Relaxed structures: BiFeO3

A uniaxial stress strained BiFeO3 along [0001]. Positive strain is tensile. The atoms and the rest of the lattice relaxed, so that the only stress is the imposed one.

BiFeO3 (R3c), -2% uniaxial strain along [0001], spin-polarized, relaxed in PBEsol (VASP):
{"group": "R3c", "cell": {"a": 5.565, "c": 13.359}, "sites": [["Bi", "6a", 0, 0, 0.4931], ["Fe", "6a", 0, 0, 0.2235], ["O", "18b", 0.1012, 0.3513, 0.2868]]}

BiFeO3 (R3c), -1% uniaxial strain along [0001], spin-polarized, relaxed in PBEsol (VASP):
{"group": "R3c", "cell": {"a": 5.555, "c": 13.496}, "sites": [["Bi", "6a", 0, 0, 0.4943], ["Fe", "6a", 0, 0, 0.2231], ["O", "18b", 0.1017, 0.351, 0.2865]]}

BiFeO3 (R3c), +1% uniaxial strain along [0001], spin-polarized, relaxed in PBEsol (VASP):
{"group": "R3c", "cell": {"a": 5.536, "c": 13.768}, "sites": [["Bi", "6a", 0, 0, 0.0033], ["Fe", "6a", 0, 0, 0.2777], ["O", "18b", 0.017, 0.4357, 0.0473]]}

BiFeO3 (R3c), +2% uniaxial strain along [0001], spin-polarized, relaxed in PBEsol (VASP):
{"group": "R3c", "cell": {"a": 5.527, "c": 13.905}, "sites": [["Bi", "6a", 0, 0, 0.0022], ["Fe", "6a", 0, 0, 0.278], ["O", "18b", 0.0166, 0.4359, 0.0476]]}

BiFeO3 (R3c), +2% uniaxial strain along [0001], other dimensions held, spin-polarized, relaxed in PBEsol (VASP):
{"group": "R3c", "cell": {"a": 5.545, "c": 13.905}, "sites": [["Bi", "6a", 0, 0, 0.4982], ["Fe", "6a", 0, 0, 0.2222], ["O", "18b", 0.1027, 0.35, 0.2855]]}
